Relaxed structures: In6P2AsSb3

One point defect at a time was put into In6P2AsSb3: P vacancy (site 1 of 2); As-on-P antisite (site 2 of 2); In vacancy (site 2 of 6). The perfect cell has 24 atoms. Its lattice was held, and the atoms relaxed.

In6P2AsSb3 (Pmm2), relaxed in r2SCAN:
{"group": "Pmm2", "cell": {"a": 4.435, "b": 4.435, "c": 18.739}, "sites": [["As", "1c", 0.5, 0, 0.4108], ["In", "1a", 0, 0, 0.002], ["In", "1a", 0, 0, 0.3311], ["In", "1a", 0, 0, 0.6726], ["In", "1d", 0.5, 0.5, 0.1493], ["In", "1d", 0.5, 0.5, 0.4904], ["In", "1d", 0.5, 0.5, 0.8546], ["P", "1b", 0, 0.5, 0.9286], ["P", "1c", 0.5, 0, 0.0753], ["Sb", "1b", 0, 0.5, 0.2402], ["Sb", "1b", 0, 0.5, 0.5816], ["Sb", "1c", 0.5, 0, 0.7635]]}

A neutral P vacancy (site 1 of 2) in In6P2AsSb3 (Pmm2), 24-atom cell, relaxed in r2SCAN:
23
Lattice="-4.4347 4.4349 0 -4.4347 -4.4349 0 4.4347 0 18.7394" pbc="T T T"
P -6.937 -0.061 1.291
P -2.502 0.053 1.291
In -2.444 -2.221 2.654
In -2.407 2.214 2.764
Sb -4.651 2.214 4.442
Sb -4.589 -2.221 4.458
In -4.508 0.004 6.177
In -0.073 -0.011 6.177
As -6.708 -0.027 7.703
As -2.274 0.02 7.703
In -2.203 -2.221 9.175
In -2.225 2.214 9.267
Sb 0.069 2.214 10.948
Sb -0.017 -2.221 10.981
In -4.327 -0.021 12.702
In 0.108 0.014 12.702
Sb 2.346 -0.286 14.478
Sb -2.089 0.279 14.478
In -1.447 -2.221 15.465
In -1.579 2.214 16.774
P 0.206 -2.221 17.359
In -0.304 0.01 18.579
In 4.13 -0.017 18.579

A neutral P vacancy (site 1 of 2) in In6P2AsSb3 (Pmm2), 24-atom cell, relaxed in PBEsol:
23
Lattice="-4.4129 4.4136 0 -4.4129 -4.4136 0 4.4129 0 18.6477" pbc="T T T"
P -6.9 -0.06 1.269
P -2.487 0.052 1.269
In -2.426 -2.211 2.618
In -2.391 2.203 2.74
Sb -4.558 -2.211 4.424
Sb -4.631 2.203 4.409
In -4.483 0.004 6.142
In -0.07 -0.011 6.142
As -6.675 -0.035 7.667
As -2.262 0.027 7.667
In -2.193 -2.211 9.123
In -2.214 2.203 9.245
Sb -0.032 -2.211 10.941
Sb 0.077 2.203 10.909
In -4.33 -0.019 12.663
In 0.082 0.011 12.663
Sb 2.311 -0.323 14.434
Sb -2.102 0.316 14.434
In -1.439 -2.211 15.354
In -1.532 2.203 16.732
P 0.23 -2.211 17.241
In -0.297 -0.004 18.477
In 4.116 -0.003 18.477

A neutral As-on-P antisite (site 2 of 2) in In6P2AsSb3 (Pmm2), 24-atom cell, relaxed in r2SCAN:
24
Lattice="-4.4347 4.4349 0 -4.4347 -4.4349 0 4.4347 0 18.7394" pbc="T T T"
As -6.652 0 1.422
P -2.217 0 1.406
In -2.217 -2.166 2.84
In -2.217 2.166 2.84
Sb -4.435 -2.217 4.535
Sb -4.435 2.217 4.535
In -4.454 0 6.23
In 0.019 0 6.23
As -6.652 0 7.734
As -2.217 0 7.696
In -2.217 -2.204 9.198
In -2.217 2.204 9.198
Sb 0 -2.217 10.898
Sb 0 2.217 10.898
In -4.447 0 12.595
In 0.012 0 12.595
Sb -2.217 0 14.273
Sb 2.217 0 14.305
In -2.217 -2.202 15.988
In -2.217 2.202 15.988
P 0 -2.217 17.367
P 0 2.217 17.367
In 0.036 0 18.736
In 4.399 0 18.736

A neutral As-on-P antisite (site 2 of 2) in In6P2AsSb3 (Pmm2), 24-atom cell, relaxed in PBEsol:
24
Lattice="-4.4129 4.4136 0 -4.4129 -4.4136 0 4.4129 0 18.6477" pbc="T T T"
As -6.619 0 1.414
P -2.206 0 1.396
In -2.206 -2.152 2.822
In -2.206 2.152 2.822
Sb -4.413 -2.207 4.511
Sb -4.413 2.207 4.511
In -4.435 0 6.198
In 0.022 0 6.198
As -6.619 0 7.7
As -2.206 0 7.654
In -2.206 -2.19 9.153
In -2.206 2.19 9.153
Sb 0 -2.207 10.847
Sb 0 2.207 10.847
In -4.428 0 12.536
In 0.015 0 12.536
Sb -2.206 0 14.203
Sb 2.206 0 14.242
In -2.206 -2.189 15.914
In -2.206 2.189 15.914
P 0 -2.207 17.282
P 0 2.207 17.282
In 0.037 0 18.642
In 4.376 0 18.642

A neutral In vacancy (site 2 of 6) in In6P2AsSb3 (Pmm2), 24-atom cell, relaxed in r2SCAN:
23
Lattice="-4.4347 4.4349 0 -4.4347 -4.4349 0 4.4347 0 18.7394" pbc="T T T"
In -8.665 -0.062 0.211
In -4.23 0.06 0.211
P -2.014 -0.105 1.636
P -6.449 0.104 1.636
In -5.894 -2.218 2.345
Sb -5.58 2.217 4.09
Sb -4.017 -2.218 4.574
In -0.27 -0.171 6.066
In -4.705 0.17 6.066
As -6.891 -0.091 7.618
As -2.456 0.09 7.618
In -2.4 -2.218 9.044
In -2.336 2.217 9.226
Sb -0.172 -2.218 10.86
Sb -0.079 2.217 10.901
In -4.441 0.013 12.626
In -0.006 -0.014 12.626
Sb -2.203 0.006 14.355
Sb 2.232 -0.007 14.355
In -2.071 -2.218 16.11
In -2.121 2.217 16.118
P 0.138 -2.218 17.549
P 0.134 2.217 17.468

A neutral In vacancy (site 2 of 6) in In6P2AsSb3 (Pmm2), 24-atom cell, relaxed in PBEsol:
23
Lattice="-4.4129 4.4136 0 -4.4129 -4.4136 0 4.4129 0 18.6477" pbc="T T T"
In -8.621 -0.055 0.24
In -4.208 0.054 0.24
P -2.004 -0.127 1.675
P -6.417 0.126 1.675
In -5.842 -2.207 2.364
Sb -5.6 2.206 3.942
Sb -4.006 -2.207 4.579
In -0.266 -0.233 5.995
In -4.679 0.232 5.995
As -6.855 -0.091 7.55
As -2.442 0.09 7.55
In -2.396 -2.207 8.972
In -2.308 2.206 9.163
Sb -0.171 -2.207 10.788
Sb -0.069 2.206 10.851
In -4.417 0.022 12.563
In -0.004 -0.023 12.563
Sb -2.192 0.01 14.297
Sb 2.221 -0.011 14.297
In -2.063 -2.207 16.046
In -2.108 2.206 16.064
P 0.138 2.206 17.413
P 0.131 -2.207 17.49
